Relaxed structures: Cs2SnGeCl6

In Cs2SnGeCl6, every Ge atom was replaced by Cd or Pb. Each began in the structure of Cs2SnGeCl6, and the atoms and the lattice relaxed within its symmetry.

Cs2SnGeCl6 (P4/mmm), unstable to distortion according to a learned potential, relaxed in LDA (CP2K):
{"group": "P4/mmm", "cell": {"a": 5.283, "c": 10.557}, "sites": [["Cl", "2e", 0, 0.5, 0.5], ["Cl", "2f", 0, 0.5, 0], ["Cl", "2g", 0, 0, 0.2591], ["Cs", "2h", 0.5, 0.5, 0.2584], ["Ge", "1b", 0, 0, 0.5], ["Sn", "1a", 0, 0, 0]]}

Cs2SnCdCl6 (P4/mmm), unstable to distortion according to a learned potential, relaxed in LDA (CP2K):
{"group": "P4/mmm", "cell": {"a": 5.31, "c": 10.51}, "sites": [["Cd", "1b", 0, 0, 0.5], ["Cl", "2e", 0, 0.5, 0.5], ["Cl", "2f", 0, 0.5, 0], ["Cl", "2g", 0, 0, 0.2601], ["Cs", "2h", 0.5, 0.5, 0.2618], ["Sn", "1a", 0, 0, 0]]}

Cs2SnPbCl6 (P4/mmm), unstable to distortion according to a learned potential, relaxed in PBEsol (VASP):
{"group": "P4/mmm", "cell": {"a": 5.562, "c": 11.145}, "sites": [["Cl", "2e", 0, 0.5, 0.5], ["Cl", "2f", 0, 0.5, 0], ["Cl", "2g", 0, 0, 0.2465], ["Cs", "2h", 0.5, 0.5, 0.2459], ["Pb", "1b", 0, 0, 0.5], ["Sn", "1a", 0, 0, 0]]}

Cs2SnPbCl6 (P4/mmm), unstable to distortion according to a learned potential, relaxed in LDA (CP2K):
{"group": "P4/mmm", "cell": {"a": 5.452, "c": 10.933}, "sites": [["Cl", "2e", 0, 0.5, 0.5], ["Cl", "2f", 0, 0.5, 0], ["Cl", "2g", 0, 0, 0.2474], ["Cs", "2h", 0.5, 0.5, 0.2477], ["Pb", "1b", 0, 0, 0.5], ["Sn", "1a", 0, 0, 0]]}

Cs2SnCdCl6 (P4/mmm), held on the lattice of Cs2SnGeCl6, relaxed in PBEsol (VASP):
{"group": "P4/mmm", "cell": {"a": 5.372, "c": 10.739}, "sites": [["Cd", "1b", 0, 0, 0.5], ["Cl", "2e", 0, 0.5, 0.5], ["Cl", "2f", 0, 0.5, 0], ["Cl", "2g", 0, 0, 0.2619], ["Cs", "2h", 0.5, 0.5, 0.2641], ["Sn", "1a", 0, 0, 0]]}

Cs2SnCdCl6 (P4/mmm), held on the lattice of Cs2SnGeCl6, relaxed in LDA (CP2K):
{"group": "P4/mmm", "cell": {"a": 5.283, "c": 10.557}, "sites": [["Cd", "1b", 0, 0, 0.5], ["Cl", "2e", 0, 0.5, 0.5], ["Cl", "2f", 0, 0.5, 0], ["Cl", "2g", 0, 0, 0.2601], ["Cs", "2h", 0.5, 0.5, 0.2615], ["Sn", "1a", 0, 0, 0]]}
